ZnBi2F8 (C2/m)

The starting structure is a calculated one from the Alexandria database (agm005939153).

HSE06: hybrid DFT (our DFT code), gave the structure
r2SCAN: meta-GGA DFT (our DFT code), relaxed for itself
PET-MAD-S 1.6: machine-learned potential, relaxed for itself

Computing times, on virtual CPUs of a shared AMD EPYC server
Method | k-points | One run
HSE06 (our DFT code) | 4×4×5 | 69 s on 2 CPUs
HSE06 (VASP) | 3×3×3 | not given
r2SCAN (our DFT code) | 4×4×5 | 36 s on 1 CPU
r2SCAN+D3(BJ) (our DFT code) | 4×4×5 | 22 s on 1 CPU
HISS (our DFT code) | 3×3×3 | 56 s on 1 CPU
PET-MAD-S 1.6 | n/a | under 1 s on 1 CPU
One run is the wall time to compute the 11-atom cell from scratch, at fixed geometry with those k-points, plus any analysis of its bands, orbitals and charges, which differs between methods. Semilocal runs correct the energies, forces and stresses of HSE06 (VASP) and HISS (our DFT code) for a coarse k-mesh, and a single run's time leaves them out.

Spin-orbit coupling is left out of the properties listed below, though the crystal holds Bi.

Band gap (eV): HSE06 gives 6.21, r2SCAN gives 5.10
Formation energy (eV/atom): HSE06 gives −2.453, r2SCAN gives −2.580, PET-MAD-S 1.6 gives −2.611
Volume per atom (Å³): HSE06 gives 14.83, r2SCAN gives 14.44, PET-MAD-S 1.6 gives 14.38
Bulk modulus (GPa): PET-MAD-S 1.6 gives 73
Harmonic-mean hole mass (m_e): r2SCAN gives 1.44
Shear modulus (GPa): PET-MAD-S 1.6 gives 28

In HSE06 the gap is nearly direct.

At 0 K, PBEsol in our DFT code finds no imaginary vibration at the zone centre, though PET-MAD-S 1.6 finds it unstable, with imaginary vibration in a supercell of 22 atoms (down to 49i cm⁻¹).

data_ZnBi2F8
_symmetry_space_group_name_H-M 'C2/m'
_symmetry_Int_Tables_number 12
_cell_length_a 9.917
_cell_length_b 7.308
_cell_length_c 4.812
_cell_angle_alpha 90
_cell_angle_beta 110.66
_cell_angle_gamma 90
loop_
_atom_site_label
_atom_site_fract_x
_atom_site_fract_y
_atom_site_fract_z
F1 0.132 0 0.7665
F2 0.4124 0 0.1529
F3 0.1403 0.1893 0.2651
Zn1 0 0 0
Bi1 0.3219 0 0.6605

Zn has 6 F at 2.00 to 2.06 Å; Bi has 7 F at 2.12 to 2.52 Å.